Relaxed structures: SnAsBr

In SnAsBr, every As atom was replaced by P, Sb or Bi. Each began in the structure of SnAsBr, and the atoms and the lattice relaxed within its symmetry.

SnAsBr (P3m1), unstable to distortion according to a learned potential, relaxed in r2SCAN+D3(BJ) (VASP):
{"group": "P3m1", "cell": {"a": 3.99, "c": 6.2}, "sites": [["As", "1a", 0, 0, 0.7593], ["Br", "1c", "2/3", "1/3", 0.2821], ["Sn", "1b", "1/3", "2/3", 0.9586]]}

SnAsBr (P3m1), unstable to distortion according to a learned potential, relaxed in PBE+D3(BJ) (GPAW):
{"group": "P3m1", "cell": {"a": 4.015, "c": 5.983}, "sites": [["As", "1a", 0, 0, 0.748], ["Br", "1c", "2/3", "1/3", 0.2948], ["Sn", "1b", "1/3", "2/3", 0.9571]]}

SnAsBr (P3m1), unstable to distortion according to a learned potential, relaxed in optB88-vdW (VASP):
{"group": "P3m1", "cell": {"a": 4.077, "c": 6.034}, "sites": [["As", "1a", 0, 0, 0.7491], ["Br", "1c", "2/3", "1/3", 0.2951], ["Sn", "1b", "1/3", "2/3", 0.9558]]}

SnAsBr (P3m1), unstable to distortion according to a learned potential, relaxed in LDA (CP2K):
{"group": "P3m1", "cell": {"a": 3.968, "c": 5.8}, "sites": [["As", "1a", 0, 0, 0.7433], ["Br", "1c", "2/3", "1/3", 0.3034], ["Sn", "1b", "1/3", "2/3", 0.9533]]}

SnPBr (P3m1), unstable to distortion according to a learned potential, relaxed in r2SCAN+D3(BJ) (VASP):
{"group": "P3m1", "cell": {"a": 3.876, "c": 6.199}, "sites": [["Br", "1c", "2/3", "1/3", 0.2784], ["P", "1a", 0, 0, 0.7677], ["Sn", "1b", "1/3", "2/3", 0.9539]]}

SnPBr (P3m1), unstable to distortion according to a learned potential, relaxed in PBE+D3(BJ) (GPAW):
{"group": "P3m1", "cell": {"a": 3.887, "c": 6.01}, "sites": [["Br", "1c", "2/3", "1/3", 0.2895], ["P", "1a", 0, 0, 0.7575], ["Sn", "1b", "1/3", "2/3", 0.953]]}

SnPBr (P3m1), unstable to distortion according to a learned potential, relaxed in optB88-vdW (VASP):
{"group": "P3m1", "cell": {"a": 3.939, "c": 6.089}, "sites": [["Br", "1c", "2/3", "1/3", 0.2885], ["P", "1a", 0, 0, 0.7589], ["Sn", "1b", "1/3", "2/3", 0.9527]]}

SnSbBr (P3m1), unstable to distortion according to a learned potential, relaxed in PBE+D3(BJ) (GPAW):
{"group": "P3m1", "cell": {"a": 4.334, "c": 5.755}, "sites": [["Br", "1c", "2/3", "1/3", 0.3128], ["Sb", "1a", 0, 0, 0.728], ["Sn", "1b", "1/3", "2/3", 0.9592]]}

SnSbBr (P3m1), unstable to distortion according to a learned potential, relaxed in optB88-vdW (VASP):
{"group": "P3m1", "cell": {"a": 4.416, "c": 5.813}, "sites": [["Br", "1c", "2/3", "1/3", 0.313], ["Sb", "1a", 0, 0, 0.7302], ["Sn", "1b", "1/3", "2/3", 0.9568]]}

SnBiBr (P3m1), unstable to distortion according to a learned potential, relaxed in PBE+D3(BJ) (GPAW):
{"group": "P3m1", "cell": {"a": 4.495, "c": 5.701}, "sites": [["Bi", "1a", 0, 0, 0.7234], ["Br", "1c", "2/3", "1/3", 0.3182], ["Sn", "1b", "1/3", "2/3", 0.9583]]}

SnBiBr (P3m1), unstable to distortion according to a learned potential, relaxed in optB88-vdW (VASP):
{"group": "P3m1", "cell": {"a": 4.574, "c": 5.732}, "sites": [["Bi", "1a", 0, 0, 0.7251], ["Br", "1c", "2/3", "1/3", 0.3207], ["Sn", "1b", "1/3", "2/3", 0.9542]]}

SnBiBr (P3m1), unstable to distortion according to a learned potential, relaxed in LDA (CP2K):
{"group": "P3m1", "cell": {"a": 4.396, "c": 5.684}, "sites": [["Bi", "1a", 0, 0, 0.7248], ["Br", "1c", "2/3", "1/3", 0.3167], ["Sn", "1b", "1/3", "2/3", 0.9585]]}

SnSbBr (P3m1), held on the lattice of SnAsBr, relaxed in r2SCAN+D3(BJ) (VASP):
{"group": "P3m1", "cell": {"a": 3.99, "c": 6.201}, "sites": [["Br", "1c", "2/3", "1/3", 0.3013], ["Sb", "1a", 0, 0, 0.7202], ["Sn", "1b", "1/3", "2/3", 0.9784]]}

SnSbBr (P3m1), held on the lattice of SnAsBr, relaxed in PBE+D3(BJ) (GPAW):
{"group": "P3m1", "cell": {"a": 4.016, "c": 5.981}, "sites": [["Br", "1c", "2/3", "1/3", 0.3128], ["Sb", "1a", 0, 0, 0.709], ["Sn", "1b", "1/3", "2/3", 0.9782]]}

SnSbBr (P3m1), held on the lattice of SnAsBr, relaxed in optB88-vdW (VASP):
{"group": "P3m1", "cell": {"a": 4.077, "c": 6.038}, "sites": [["Br", "1c", "2/3", "1/3", 0.312], ["Sb", "1a", 0, 0, 0.7116], ["Sn", "1b", "1/3", "2/3", 0.9765]]}

SnSbBr (P3m1), held on the lattice of SnAsBr, relaxed in LDA (CP2K):
{"group": "P3m1", "cell": {"a": 3.969, "c": 5.792}, "sites": [["Br", "1c", "2/3", "1/3", 0.3144], ["Sb", "1a", 0, 0, 0.7115], ["Sn", "1b", "1/3", "2/3", 0.9741]]}
